Relaxed structures: CrPt2Au

In CrPt2Au, one Pt atom in 16 was replaced by Cu or Zn. All runs used one cell of 32 atoms, in which the atoms and the lattice relaxed.

CrPt2Au (P4/mmm), spin-polarized, relaxed in PBEsol (VASP):
{"group": "P4/mmm", "cell": {"a": 3.932, "c": 3.878}, "sites": [["Au", "1c", 0.5, 0.5, 0], ["Cr", "1a", 0, 0, 0], ["Pt", "2e", 0, 0.5, 0.5]]}

Cu substituting for Pt in CrPt2Au (P4/mmm), 1 in 16, spin-polarized, relaxed in PBEsol (VASP):
{"group": "Immm", "cell": {"a": 7.819, "b": 7.893, "c": 15.466}, "sites": [["Au", "8m", 0.2431, 0, 0.1228], ["Au", "8m", 0.2491, 0, 0.375], ["Cr", "8l", 0, 0.252, 0.3751], ["Cr", "8l", 0, 0.2533, 0.126], ["Cu", "2a", 0, 0, 0], ["Pt", "2b", 0, 0.5, 0.5], ["Pt", "2c", 0, 0, 0.5], ["Pt", "2d", 0, 0.5, 0], ["Pt", "4i", 0, 0, 0.2498], ["Pt", "4j", 0, 0.5, 0.2514], ["Pt", "8k", 0.25, 0.25, 0.25], ["Pt", "8n", 0.2457, 0.2492, 0]]}

Zn substituting for Pt in CrPt2Au (P4/mmm), 1 in 16, spin-polarized, relaxed in PBEsol (VASP):
{"group": "Immm", "cell": {"a": 7.822, "b": 7.907, "c": 15.504}, "sites": [["Au", "8m", 0.2437, 0.5, 0.1235], ["Au", "8m", 0.2486, 0.5, 0.3751], ["Cr", "8l", 0, 0.2441, 0.1275], ["Cr", "8l", 0, 0.2484, 0.3754], ["Pt", "2a", 0, 0, 0], ["Pt", "2b", 0, 0.5, 0.5], ["Pt", "2c", 0, 0, 0.5], ["Pt", "4i", 0, 0, 0.2515], ["Pt", "4j", 0, 0.5, 0.2499], ["Pt", "8k", 0.25, 0.25, 0.25], ["Pt", "8n", 0.2445, 0.2511, 0], ["Zn", "2d", 0, 0.5, 0]]}
